Relaxed structures: Zr2NiAu3Al2

The amount of Ti in Zr2NiAu3Al2 was varied, by putting it in place of one Zr atom (next to 6 Al, 7 Au and 1 Ni) in cells of 32 and 16 atoms. In each cell the atoms and the lattice relaxed.

Zr2NiAu3Al2 (P3m1), relaxed in PBEsol (our DFT code):
{"group": "P3m1", "cell": {"a": 4.336, "c": 8.434}, "sites": [["Al", "1c", "2/3", "1/3", 0.2722], ["Al", "1c", "2/3", "1/3", 0.7369], ["Au", "1a", 0, 0, 0.6428], ["Au", "1b", "1/3", "2/3", 0.1645], ["Au", "1b", "1/3", "2/3", 0.8334], ["Ni", "1a", 0, 0, 0.3196], ["Zr", "1a", 0, 0, 0.0017], ["Zr", "1b", "1/3", "2/3", 0.4856]]}

Zr2NiAu3Al2 (P3m1), relaxed in BEEF-vdW (VASP):
{"group": "P3m1", "cell": {"a": 4.403, "c": 8.593}, "sites": [["Al", "1c", "2/3", "1/3", 0.2772], ["Al", "1c", "2/3", "1/3", 0.7359], ["Au", "1a", 0, 0, 0.6408], ["Au", "1b", "1/3", "2/3", 0.164], ["Au", "1b", "1/3", "2/3", 0.8342], ["Ni", "1a", 0, 0, 0.3187], ["Zr", "1a", 0, 0, 0.001], ["Zr", "1b", "1/3", "2/3", 0.4847]]}

Zr2NiAu3Al2 (P3m1), relaxed in r2SCAN+rVV10 (our DFT code):
{"group": "P3m1", "cell": {"a": 4.341, "c": 8.483}, "sites": [["Al", "1c", "2/3", "1/3", 0.2734], ["Al", "1c", "2/3", "1/3", 0.7356], ["Au", "1a", 0, 0, 0.6423], ["Au", "1b", "1/3", "2/3", 0.165], ["Au", "1b", "1/3", "2/3", 0.8343], ["Ni", "1a", 0, 0, 0.3187], ["Zr", "1a", 0, 0, 0.0015], ["Zr", "1b", "1/3", "2/3", 0.4856]]}

Zr2NiAu3Al2 (P3m1), relaxed in HSE03 (our DFT code):
{"group": "P3m1", "cell": {"a": 4.366, "c": 8.463}, "sites": [["Al", "1c", "2/3", "1/3", 0.2734], ["Al", "1c", "2/3", "1/3", 0.7333], ["Au", "1a", 0, 0, 0.6435], ["Au", "1b", "1/3", "2/3", 0.1654], ["Au", "1b", "1/3", "2/3", 0.8339], ["Ni", "1a", 0, 0, 0.3175], ["Zr", "1a", 0, 0, 0.0032], ["Zr", "1b", "1/3", "2/3", 0.4862]]}

Zr2NiAu3Al2 (P3m1), relaxed in HSE06 (our DFT code):
{"group": "P3m1", "cell": {"a": 4.364, "c": 8.449}, "sites": [["Al", "1c", "2/3", "1/3", 0.274], ["Al", "1c", "2/3", "1/3", 0.7321], ["Au", "1a", 0, 0, 0.6438], ["Au", "1b", "1/3", "2/3", 0.1656], ["Au", "1b", "1/3", "2/3", 0.8339], ["Ni", "1a", 0, 0, 0.3173], ["Zr", "1a", 0, 0, 0.0033], ["Zr", "1b", "1/3", "2/3", 0.4865]]}

Ti substituting for Zr (next to 6 Al, 7 Au and 1 Ni) in Zr2NiAu3Al2 (P3m1), 12.5% Ti, relaxed in r2SCAN (our DFT code):
{"group": "P3m1", "cell": {"a": 8.683, "c": 8.489}, "sites": [["Al", "1b", "1/3", "2/3", 0.2605], ["Al", "1b", "1/3", "2/3", 0.755], ["Al", "3d", 0.3327, 0.1664, 0.7323], ["Al", "3d", 0.3336, 0.1668, 0.274], ["Au", "1a", 0, 0, 0.636], ["Au", "1c", "2/3", "1/3", 0.1634], ["Au", "1c", "2/3", "1/3", 0.833], ["Au", "3d", 0.0038, 0.5019, 0.6449], ["Au", "3d", 0.1607, 0.3215, 0.8369], ["Au", "3d", 0.1629, 0.3258, 0.164], ["Ni", "1a", 0, 0, 0.3126], ["Ni", "3d", 0.0002, 0.5001, 0.3191], ["Ti", "1a", 0, 0, 0.0046], ["Zr", "1c", "2/3", "1/3", 0.4854], ["Zr", "3d", 0.0044, 0.5022, 0.0018], ["Zr", "3d", 0.1681, 0.3363, 0.4854]]}

Ti substituting for Zr (next to 6 Al, 7 Au and 1 Ni) in Zr2NiAu3Al2 (P3m1), 12.5% Ti, relaxed in PBEsol (our DFT code):
{"group": "P3m1", "cell": {"a": 8.651, "c": 8.409}, "sites": [["Al", "1b", "1/3", "2/3", 0.2487], ["Al", "1b", "1/3", "2/3", 0.7372], ["Al", "3d", 0.3327, 0.1664, 0.2647], ["Al", "3d", 0.3335, 0.1667, 0.7278], ["Au", "1a", 0, 0, 0.3609], ["Au", "1c", "2/3", "1/3", 0.1675], ["Au", "1c", "2/3", "1/3", 0.8369], ["Au", "3d", 0.0024, 0.5012, 0.3552], ["Au", "3d", 0.1622, 0.3245, 0.1646], ["Au", "3d", 0.1633, 0.3267, 0.8369], ["Ni", "1a", 0, 0, 0.6857], ["Ni", "3d", 0.0001, 0.5, 0.68], ["Ti", "1a", 0, 0, 0.9962], ["Zr", "1c", "2/3", "1/3", 0.5145], ["Zr", "3d", 0.0029, 0.5015, 0.9982], ["Zr", "3d", 0.1677, 0.3354, 0.5146]]}

Ti substituting for Zr (next to 6 Al, 7 Au and 1 Ni) in Zr2NiAu3Al2 (P3m1), 12.5% Ti, relaxed in BEEF-vdW (VASP):
{"group": "P3m1", "cell": {"a": 8.78, "c": 8.573}, "sites": [["Al", "1b", "1/3", "2/3", 0.2407], ["Al", "1b", "1/3", "2/3", 0.7373], ["Al", "3d", 0.3336, 0.1668, 0.2713], ["Al", "3d", 0.334, 0.167, 0.72], ["Au", "1a", 0, 0, 0.3652], ["Au", "1c", "2/3", "1/3", 0.1662], ["Au", "1c", "2/3", "1/3", 0.8376], ["Au", "3d", 0.005, 0.5025, 0.3558], ["Au", "3d", 0.1601, 0.3202, 0.164], ["Au", "3d", 0.1622, 0.3244, 0.8375], ["Ni", "1a", 0, 0, 0.6859], ["Ni", "3d", 0.0006, 0.5003, 0.6805], ["Ti", "1a", 0, 0, 0.9959], ["Zr", "1c", "2/3", "1/3", 0.5148], ["Zr", "3d", 0.0054, 0.5027, 0.9985], ["Zr", "3d", 0.1685, 0.337, 0.5159]]}

Ti substituting for Zr (next to 6 Al, 7 Au and 1 Ni) in Zr2NiAu3Al2 (P3m1), 12.5% Ti, relaxed in r2SCAN+rVV10 (our DFT code):
{"group": "P3m1", "cell": {"a": 8.658, "c": 8.457}, "sites": [["Al", "1b", "1/3", "2/3", 0.2455], ["Al", "1b", "1/3", "2/3", 0.7395], ["Al", "3d", 0.3326, 0.1663, 0.2668], ["Al", "3d", 0.3336, 0.1668, 0.7262], ["Au", "1a", 0, 0, 0.3633], ["Au", "1c", "2/3", "1/3", 0.1672], ["Au", "1c", "2/3", "1/3", 0.8368], ["Au", "3d", 0.0036, 0.5018, 0.3548], ["Au", "3d", 0.1609, 0.3219, 0.1636], ["Au", "3d", 0.1628, 0.3256, 0.8365], ["Ni", "1a", 0, 0, 0.6867], ["Ni", "3d", 0.0003, 0.5001, 0.6806], ["Ti", "1a", 0, 0, 0.9959], ["Zr", "1c", "2/3", "1/3", 0.5145], ["Zr", "3d", 0.0042, 0.5021, 0.9983], ["Zr", "3d", 0.1681, 0.3362, 0.5148]]}

Ti substituting for Zr (next to 6 Al, 7 Au and 1 Ni) in Zr2NiAu3Al2 (P3m1), 12.5% Ti, relaxed in HSE03 (our DFT code):
{"group": "P3m1", "cell": {"a": 8.706, "c": 8.438}, "sites": [["Al", "1b", "1/3", "2/3", 0.2623], ["Al", "1b", "1/3", "2/3", 0.751], ["Al", "3d", 0.3326, 0.1663, 0.7316], ["Al", "3d", 0.3334, 0.1667, 0.273], ["Au", "1a", 0, 0, 0.6391], ["Au", "1c", "2/3", "1/3", 0.1638], ["Au", "1c", "2/3", "1/3", 0.8325], ["Au", "3d", 0.003, 0.5015, 0.6457], ["Au", "3d", 0.1617, 0.3234, 0.836], ["Au", "3d", 0.1633, 0.3267, 0.164], ["Ni", "1a", 0, 0, 0.3114], ["Ni", "3d", 0.0005, 0.5002, 0.318], ["Ti", "1a", 0, 0, 0.0075], ["Zr", "1c", "2/3", "1/3", 0.486], ["Zr", "3d", 0.0031, 0.5015, 0.0031], ["Zr", "3d", 0.1678, 0.3357, 0.4861]]}

Ti substituting for Zr (next to 6 Al, 7 Au and 1 Ni) in Zr2NiAu3Al2 (P3m1), 12.5% Ti, relaxed in HSE06 (our DFT code):
{"group": "P3m1", "cell": {"a": 8.703, "c": 8.424}, "sites": [["Al", "1c", "2/3", "1/3", 0.2496], ["Al", "1c", "2/3", "1/3", 0.7375], ["Al", "3d", 0.1663, 0.3325, 0.2693], ["Al", "3d", 0.1667, 0.3334, 0.7268], ["Au", "1a", 0, 0, 0.3607], ["Au", "1b", "1/3", "2/3", 0.1677], ["Au", "1b", "1/3", "2/3", 0.836], ["Au", "3d", 0.3235, 0.1617, 0.164], ["Au", "3d", 0.3269, 0.1634, 0.8358], ["Au", "3d", 0.5015, 0.0031, 0.3541], ["Ni", "1a", 0, 0, 0.6892], ["Ni", "3d", 0.5003, 0.0007, 0.6822], ["Ti", "1a", 0, 0, 0.9922], ["Zr", "1b", "1/3", "2/3", 0.5137], ["Zr", "3d", 0.3355, 0.1678, 0.5136], ["Zr", "3d", 0.5015, 0.0029, 0.9967]]}

Ti substituting for Zr (next to 6 Al, 7 Au and 1 Ni) in Zr2NiAu3Al2 (P3m1), 25% Ti, relaxed in r2SCAN (our DFT code):
16
Lattice="4.3297 0 0 -2.1649 3.7496 0 0 0 16.9233" pbc="T T T"
Ti 0 0 0.033
Au 0 2.5 1.343
Al 2.165 1.25 2.17
Ni 0 0 2.591
Zr 0 2.5 4.067
Au 0 0 5.363
Al 2.165 1.25 6.213
Au 0 2.5 7.055
Zr 0 0 8.468
Au 0 2.5 9.878
Al 2.165 1.25 10.794
Ni 0 0 11.215
Zr 0 2.5 12.608
Au 0 0 13.978
Al 2.165 1.25 14.852
Au 0 2.5 15.561

Ti substituting for Zr (next to 6 Al, 7 Au and 1 Ni) in Zr2NiAu3Al2 (P3m1), 25% Ti, relaxed in PBEsol (our DFT code):
16
Lattice="4.3146 0 0 -2.1573 3.7365 0 0 0 16.7591" pbc="T T T"
Ti 0 0 0.032
Au 0 2.491 1.325
Al 2.157 1.246 2.141
Ni 0 0 2.583
Zr 0 2.491 4.027
Au 0 0 5.326
Al 2.157 1.246 6.16
Au 0 2.491 6.974
Zr 0 0 8.388
Au 0 2.491 9.772
Al 2.157 1.246 10.677
Ni 0 0 11.112
Zr 0 2.491 12.483
Au 0 0 13.845
Al 2.157 1.246 14.722
Au 0 2.491 15.396

Ti substituting for Zr (next to 6 Al, 7 Au and 1 Ni) in Zr2NiAu3Al2 (P3m1), 25% Ti, relaxed in BEEF-vdW (VASP):
16
Lattice="4.3792 0 0 -2.1896 3.7925 0 0 0 17.0899" pbc="T T T"
Ti 0 0 0.025
Au 0 2.528 1.35
Al 2.19 1.264 2.241
Ni 0 0 2.633
Zr 0 2.528 4.101
Au 0 0 5.416
Al 2.19 1.264 6.275
Au 0 2.528 7.118
Zr 0 0 8.546
Au 0 2.528 9.958
Al 2.19 1.264 10.926
Ni 0 0 11.32
Zr 0 2.528 12.718
Au 0 0 14.094
Al 2.19 1.264 15.001
Au 0 2.528 15.707

Ti substituting for Zr (next to 6 Al, 7 Au and 1 Ni) in Zr2NiAu3Al2 (P3m1), 25% Ti, relaxed in r2SCAN+rVV10 (our DFT code):
16
Lattice="4.3173 0 0 -2.1586 3.7389 0 0 0 16.8603" pbc="T T T"
Ti 0 0 0.031
Au 0 2.493 1.336
Al 2.159 1.246 2.161
Ni 0 0 2.586
Zr 0 2.493 4.051
Au 0 0 5.349
Al 2.159 1.246 6.191
Au 0 2.493 7.025
Zr 0 0 8.436
Au 0 2.493 9.837
Al 2.159 1.246 10.751
Ni 0 0 11.175
Zr 0 2.493 12.561
Au 0 0 13.929
Al 2.159 1.246 14.8
Au 0 2.493 15.5

Ti substituting for Zr (next to 6 Al, 7 Au and 1 Ni) in Zr2NiAu3Al2 (P3m1), 25% Ti, relaxed in HSE03 (our DFT code):
16
Lattice="4.3419 0 0 -2.1709 3.7602 0 0 0 16.8155" pbc="T T T"
Ti 0 0 0.051
Au 0 2.507 1.336
Al 2.171 1.253 2.146
Ni 0 0 2.566
Zr 0 2.507 4.048
Au 0 0 5.343
Al 2.171 1.253 6.166
Au 0 2.507 7.003
Zr 0 0 8.426
Au 0 2.507 9.814
Al 2.171 1.253 10.714
Ni 0 0 11.133
Zr 0 2.507 12.532
Au 0 0 13.899
Al 2.171 1.253 14.757
Au 0 2.507 15.452

Ti substituting for Zr (next to 6 Al, 7 Au and 1 Ni) in Zr2NiAu3Al2 (P3m1), 25% Ti, relaxed in HSE06 (our DFT code):
16
Lattice="4.3403 0 0 -2.1701 3.7588 0 0 0 16.7868" pbc="T T T"
Ti 0 0 0.052
Au 0 2.506 1.337
Al 2.17 1.253 2.142
Ni 0 0 2.558
Zr 0 2.506 4.045
Au 0 0 5.335
Al 2.17 1.253 6.152
Au 0 2.506 6.992
Zr 0 0 8.412
Au 0 2.506 9.8
Al 2.17 1.253 10.697
Ni 0 0 11.11
Zr 0 2.506 12.513
Au 0 0 13.876
Al 2.17 1.253 14.724
Au 0 2.506 15.426
